Crystal record: HfTaSi2O8 (C2/m)

HfTaSi2O8 was built from HfZrTi2O8 (C2/m; itself made from HfO2 by substitution) by replacing Ti by Si, then replacing Zr by Ta.

How was it computed?
Structure relaxed by PBE+D3(BJ) in a DFT program.

Computing times, on virtual CPUs of a shared Intel Xeon (Granite Rapids) server
Method | k-points | One run
PBE+D3(BJ) | 10×5×10 | 3.1 min on 1 CPU
r2SCAN | 10×5×10 | 3.9 min on 1 CPU
One run is the wall time to compute the 12-atom cell from scratch, at fixed geometry with those k-points, plus any analysis of its bands, orbitals and charges, which differs between methods.

A machine-learned potential finds that this structure, once disturbed, distorts and gains at least 13 meV per atom. The density of states is a broadened average over interpolated bands, and can be 20% or more from the value at the Fermi level itself. The orbitals' densities at the program's own Fermi level add up to more than the PBE+D3(BJ) density of states. Two such values in three are over 10% too low, and some by half.

Where are the atoms?
The crystal is monoclinic (C2/m). Its primitive cell in POSCAR format:
HfTaSi2O8
1.0
0 2.918 0
0.7394 0 -6.9234
-7.3121 -1.459 -0.6099
O Si Ta Hf
8 2 1 1
Direct
0.7638 0.7921 0.5275
0.9756 0.2941 0.9512
0.3709 0.5679 0.7418
0.3978 0.9437 0.7957
0.0244 0.7059 0.0488
0.2362 0.2079 0.4725
0.6022 0.0563 0.2043
0.6291 0.4321 0.2582
0.3176 0.7694 0.6352
0.6824 0.2306 0.3648
0.5 0.5 0
0 0 0

What does the calculation predict?
Property | PBE+D3(BJ)
Formation energy (eV/atom) | −2.758
Volume per atom (Å³) | 12.42
Bulk modulus (GPa) | 63
Density of states within 0.4 eV of E_F (states/eV per atom) | 0.09
Shear modulus (GPa) | 31

It has no band gap in PBE+D3(BJ), and the states at the Fermi level are mainly Hf d and Ta d.